Computed properties of Pt2Pb3Se2Te3 (R3m)

Pt2Pb3Se2Te3 was derived from Sn2Ge3Se2Te3 (R3m; itself made from GeTe by substitution) by replacing Ge by Pb, then replacing Sn by Pt.

How was it computed?
Our DFT code relaxed the cell in r2SCAN, with our DFT code's soft PAW datasets, plane waves to 500 eV, Gaussian smearing of 0.1 eV. A copy was also relaxed with PBEsol (our DFT code), the machine-learned potential SevenNet-l3i5 and SG4 (VASP).

Computing times, on virtual CPUs of a shared AMD EPYC server
Method | k-points | One run
r2SCAN (our DFT code) | 8×8×8 | 4.3 min on 1 CPU
PBEsol (our DFT code) | 8×8×8 | 3.3 min on 1 CPU
SG4 (VASP) | 8×8×8 | not given
r2SCAN+rVV10 (our DFT code) | 8×8×8 | 79 s on 2 CPUs
HSE06 (our DFT code) | 5×5×5 | 81 s on 8 CPUs
SevenNet-l3i5 | n/a | under 1 s on 1 CPU
One run is the wall time to compute the 10-atom cell from scratch, at fixed geometry with those k-points, plus any analysis of its bands, orbitals and charges, which differs between methods.

SG4 is a GGA for solids, built on the semiclassical atom's expansion to fourth order. The density of states is a broadened average over interpolated bands, and can be 20% or more from the value at the Fermi level itself.

Where are the atoms?
The crystal is trigonal (R3m). Its primitive cell in extended XYZ format, in Å:
10
Lattice="-3.6425 0 2.103 3.6425 0 2.103 1.2142 17.3564 -2.103" pbc="T T T"
Pb 1.214 16.691 2.103
Pb 1.214 7.197 2.103
Pb -1.214 3.484 2.103
Se 0 14.879 0
Se 0 5.465 0
Pt 2.428 13.781 0
Pt 0 10.71 0
Te 1.214 12.267 2.103
Te 2.428 9.503 0
Te 1.214 1.482 2.103

What is known of its stability?
At 0 K, r2SCAN finds no imaginary vibration at the zone centre, though SevenNet-l3i5 finds it unstable, with imaginary vibration at the zone centre (down to 62i cm⁻¹).

What does the calculation predict?
Formation energy (eV/atom): r2SCAN gives −0.338, PBEsol gives −0.275, SevenNet-l3i5 gives −0.336, SG4 gives −0.272
Volume per atom (Å³): r2SCAN gives 26.59, PBEsol gives 25.73, SevenNet-l3i5 gives 26.99, SG4 gives 25.49
Density of states at E_F (states/eV per atom): r2SCAN gives 0.34, PBEsol gives 0.43, SG4 gives 0.42
Highest phonon at Γ (cm⁻¹): r2SCAN gives 151, PBEsol gives 151, SevenNet-l3i5 gives 147

It has no band gap in r2SCAN.